Computed properties of FeCoPtNi (Pmmm)

The starting structure is that of Ni3Fe (Pm-3m), with 1/3 of the Ni replaced by Pt and 1/3 of the Ni replaced by Co in one ordered arrangement.

We optimised the atoms and lattice with plane-wave LDA in our DFT code, keeping the symmetry. We then ran all-electron PW91 (FLEUR) on the result. For comparison we relaxed it with the machine-learned potential PET-OMat-S.

Computing times, on virtual CPUs of a shared Intel Xeon (Granite Rapids) server
Method | k-points | One run
LDA (our DFT code) | 10×10×10 | 2.3 min on 2 CPUs
PW91 (FLEUR) | 10×10×10 | not given
PET-OMat-S | n/a | under 1 s on 1 CPU
One run is the wall time to compute the 4-atom cell from scratch, at fixed geometry with those k-points, plus any analysis of its bands, orbitals and charges, which differs between methods.

The density of states is a broadened average over interpolated bands, and can be 20% or more from the value at the Fermi level itself. The Fermi velocity is from interpolated bands, which at times puts it 10 to 20% too low. Bulk FeCoPtNi was computed with parallel spins. At its relaxed geometry under LDA, the lower of two antiparallel starts ends about 55 meV per magnetic atom higher, and no other order was tried.

Property | LDA | PET-OMat-S | PW91
Formation energy (eV/atom) | −0.103 | −0.152 | n/a
Spin moment per atom (μB) | 1.33 | n/a | 1.36
Volume per atom (Å³) | 11.55 | 12.39 | n/a
Bulk modulus (GPa) | n/a | 178 | n/a
Density of states at E_F (states/eV per atom) | 0.76 | n/a | 0.65
Mean Fermi velocity (10⁵ m/s) | 3.6 | n/a | 4.0

It has no band gap in LDA, and the states at the Fermi level are mainly Co d and Fe d.

A sample of this composition has been made, with a cell that fits Fm-3m (Kitagawa, 2022).

At 0 K, PET-OMat-S finds no imaginary vibration in a supercell of 32 atoms.

The crystal is orthorhombic (Pmmm). Its primitive cell in extended XYZ format, in Å:
4
Lattice="3.5474 0 0 0 3.572 0 0 0 3.6452" pbc="T T T"
Fe 0 0 0
Co 1.774 1.786 0
Ni 1.774 0 1.823
Pt 0 1.786 1.823